Relaxed structures: W5Si3

Biaxial strain was applied to W5Si3 in the (110) plane. Positive strain is tensile. The atoms and the rest of the lattice relaxed, so that the only stress is the imposed one.

W5Si3 (I4/mcm), relaxed in r2SCAN:
{"group": "I4/mcm", "cell": {"a": 9.623, "c": 4.935}, "sites": [["Si", "4a", 0, 0, 0.25], ["Si", "8h", 0.1678, 0.3322, 0.5], ["W", "4b", 0, 0.5, 0.25], ["W", "16k", 0.0758, 0.2236, 0]]}

W5Si3 (I4/mcm), relaxed in HSE06:
{"group": "I4/mcm", "cell": {"a": 9.603, "c": 4.929}, "sites": [["Si", "4a", 0, 0, 0.25], ["Si", "8h", 0.1678, 0.3322, 0.5], ["W", "4b", 0, 0.5, 0.25], ["W", "16k", 0.0759, 0.2239, 0]]}

W5Si3 (I4/mcm), -0.8% biaxial strain in the (110) plane, relaxed in r2SCAN:
{"group": "Fmmm", "cell": {"a": 4.895, "b": 13.501, "c": 13.687}, "sites": [["Si", "8f", 0.25, 0.25, 0.25], ["Si", "8h", 0, 0.1679, 0], ["Si", "8i", 0, 0, 0.3323], ["W", "8g", 0.2499, 0, 0.5], ["W", "16m", 0, 0.1001, 0.1761], ["W", "16m", 0, 0.1764, 0.3997]]}

W5Si3 (I4/mcm), -0.8% biaxial strain in the (110) plane, relaxed in PBEsol:
{"group": "Fmmm", "cell": {"a": 4.884, "b": 13.47, "c": 13.659}, "sites": [["Si", "8f", 0.25, 0.25, 0.25], ["Si", "8h", 0, 0.1682, 0], ["Si", "8i", 0, 0, 0.3319], ["W", "8g", 0.2499, 0, 0.5], ["W", "16m", 0, 0.1001, 0.1756], ["W", "16m", 0, 0.1761, 0.3999]]}

W5Si3 (I4/mcm), -0.8% biaxial strain in the (110) plane, relaxed in HSE06:
{"group": "Fmmm", "cell": {"a": 4.889, "b": 13.472, "c": 13.658}, "sites": [["Si", "8f", 0.25, 0.25, 0.25], ["Si", "8h", 0, 0.168, 0], ["Si", "8i", 0, 0, 0.3324], ["W", "8g", 0.25, 0, 0], ["W", "16m", 0, 0.0999, 0.176], ["W", "16m", 0, 0.1763, 0.3999]]}

W5Si3 (I4/mcm), +0.8% biaxial strain in the (110) plane, relaxed in r2SCAN:
{"group": "Fmmm", "cell": {"a": 4.974, "b": 13.534, "c": 13.718}, "sites": [["Si", "8f", 0.25, 0.25, 0.25], ["Si", "8h", 0, 0.168, 0.5], ["Si", "8i", 0, 0, 0.1677], ["W", "8g", 0.2499, 0, 0], ["W", "16m", 0, 0.1004, 0.3243], ["W", "16m", 0, 0.1761, 0.1006]]}

W5Si3 (I4/mcm), +0.8% biaxial strain in the (110) plane, relaxed in PBEsol:
{"group": "Fmmm", "cell": {"a": 4.962, "b": 13.501, "c": 13.688}, "sites": [["Si", "8f", 0.25, 0.25, 0.25], ["Si", "8h", 0, 0.1683, 0.5], ["Si", "8i", 0, 0, 0.1682], ["W", "8g", 0.2499, 0, 0], ["W", "16m", 0, 0.1004, 0.3248], ["W", "16m", 0, 0.1757, 0.1005]]}

W5Si3 (I4/mcm), +0.8% biaxial strain in the (110) plane, relaxed in HSE06:
{"group": "Fmmm", "cell": {"a": 4.968, "b": 13.505, "c": 13.689}, "sites": [["Si", "8f", 0.25, 0.25, 0.25], ["Si", "8h", 0, 0.168, 0.5], ["Si", "8i", 0, 0, 0.1676], ["W", "8g", 0.25, 0, 0.5], ["W", "16m", 0, 0.1001, 0.3244], ["W", "16m", 0, 0.176, 0.1004]]}

W5Si3 (I4/mcm), +1.6% biaxial strain in the (110) plane, relaxed in r2SCAN:
{"group": "Fmmm", "cell": {"a": 5.014, "b": 13.457, "c": 13.827}, "sites": [["Si", "8f", 0.25, 0.25, 0.25], ["Si", "8h", 0, 0.1683, 0.5], ["Si", "8i", 0, 0, 0.1677], ["W", "8g", 0.2498, 0, 0], ["W", "16m", 0, 0.1005, 0.325], ["W", "16m", 0, 0.1761, 0.1009]]}

W5Si3 (I4/mcm), +1.6% biaxial strain in the (110) plane, relaxed in PBEsol:
{"group": "Fmmm", "cell": {"a": 5.002, "b": 13.422, "c": 13.796}, "sites": [["Si", "8f", 0.25, 0.25, 0.25], ["Si", "8h", 0, 0.1686, 0.5], ["Si", "8i", 0, 0, 0.1683], ["W", "8g", 0.2497, 0, 0], ["W", "16m", 0, 0.1005, 0.3255], ["W", "16m", 0, 0.1757, 0.1009]]}

W5Si3 (I4/mcm), +1.6% biaxial strain in the (110) plane, relaxed in HSE06:
{"group": "Fmmm", "cell": {"a": 5.008, "b": 13.43, "c": 13.798}, "sites": [["Si", "8f", 0.25, 0.25, 0.25], ["Si", "8h", 0, 0.1683, 0.5], ["Si", "8i", 0, 0, 0.1675], ["W", "8g", 0.25, 0, 0.5], ["W", "16m", 0, 0.1002, 0.3249], ["W", "16m", 0, 0.176, 0.1007]]}

W5Si3 (I4/mcm), +1.6% biaxial strain in the (110) plane, other dimensions held, relaxed in r2SCAN:
{"group": "Fmmm", "cell": {"a": 5.014, "b": 13.609, "c": 13.827}, "sites": [["Si", "8f", 0.25, 0.25, 0.25], ["Si", "8h", 0, 0.168, 0.5], ["Si", "8i", 0, 0, 0.1677], ["W", "8g", 0.2499, 0, 0], ["W", "16m", 0, 0.1003, 0.3246], ["W", "16m", 0, 0.176, 0.1005]]}

W5Si3 (I4/mcm), +1.6% biaxial strain in the (110) plane, other dimensions held, relaxed in PBEsol:
{"group": "Fmmm", "cell": {"a": 5.002, "b": 13.579, "c": 13.796}, "sites": [["Si", "8f", 0.25, 0.25, 0.25], ["Si", "8h", 0, 0.1683, 0.5], ["Si", "8i", 0, 0, 0.1681], ["W", "8g", 0.2498, 0, 0], ["W", "16m", 0, 0.1003, 0.3251], ["W", "16m", 0, 0.1755, 0.1004]]}

W5Si3 (I4/mcm), +1.6% biaxial strain in the (110) plane, other dimensions held, relaxed in HSE06:
{"group": "Fmmm", "cell": {"a": 5.008, "b": 13.58, "c": 13.798}, "sites": [["Si", "8f", 0.25, 0.25, 0.25], ["Si", "8h", 0, 0.168, 0.5], ["Si", "8i", 0, 0, 0.1675], ["W", "8g", 0.25, 0, 0.5], ["W", "16m", 0, 0.1, 0.3246], ["W", "16m", 0, 0.1759, 0.1003]]}
